Relaxed structures: TaV2MoSe6

Biaxial strain was applied to TaV2MoSe6 in the (0001) plane. Positive strain is tensile. The atoms and the rest of the lattice relaxed, so that the only stress is the imposed one.

TaV2MoSe6 (R3), +0.75% biaxial strain in the (0001) plane, spin-polarized, relaxed in PBE (VASP) (doubtful):
{"group": "R3", "cell": {"a": 6.385, "c": 17.459}, "sites": [["Mo", "3a", 0, 0, 0.1704], ["Se", "9b", 0.0007, 0.6622, 0.2487], ["Se", "9b", 0.0054, 0.3335, 0.0824], ["Ta", "3a", 0, 0, 0.6704], ["V", "3a", 0, 0, 0.3306], ["V", "3a", 0, 0, 0.8352]]}

TaV2MoSe6 (R3), +1.5% biaxial strain in the (0001) plane, spin-polarized, relaxed in PBE (VASP) (doubtful):
{"group": "R3", "cell": {"a": 6.432, "c": 17.313}, "sites": [["Mo", "3a", 0, 0, 0.8295], ["Se", "9b", 0.0046, 0.3336, 0.5844], ["Se", "9b", 0.0047, 0.6704, 0.0847], ["Ta", "3a", 0, 0, 0.3295], ["V", "3a", 0, 0, 0.1644], ["V", "3a", 0, 0, 0.6695]]}

TaV2MoSe6 (R3), +2.25% biaxial strain in the (0001) plane, spin-polarized, relaxed in PBE (VASP) (doubtful):
{"group": "R3", "cell": {"a": 6.48, "c": 17.167}, "sites": [["Mo", "3a", 0, 0, 0.8293], ["Se", "9b", 0.0038, 0.3339, 0.5845], ["Se", "9b", 0.0041, 0.6697, 0.0847], ["Ta", "3a", 0, 0, 0.3294], ["V", "3a", 0, 0, 0.164], ["V", "3a", 0, 0, 0.6696]]}

TaV2MoSe6 (R3), +2.25% biaxial strain in the (0001) plane, other dimensions held, spin-polarized, relaxed in PBE (VASP) (doubtful):
{"group": "R3", "cell": {"a": 6.48, "c": 17.605}, "sites": [["Mo", "3a", 0, 0, 0.8295], ["Se", "9b", 0.0022, 0.335, 0.5847], ["Se", "9b", 0.0029, 0.6671, 0.0846], ["Ta", "3a", 0, 0, 0.3291], ["V", "3a", 0, 0, 0.1638], ["V", "3a", 0, 0, 0.6696]]}
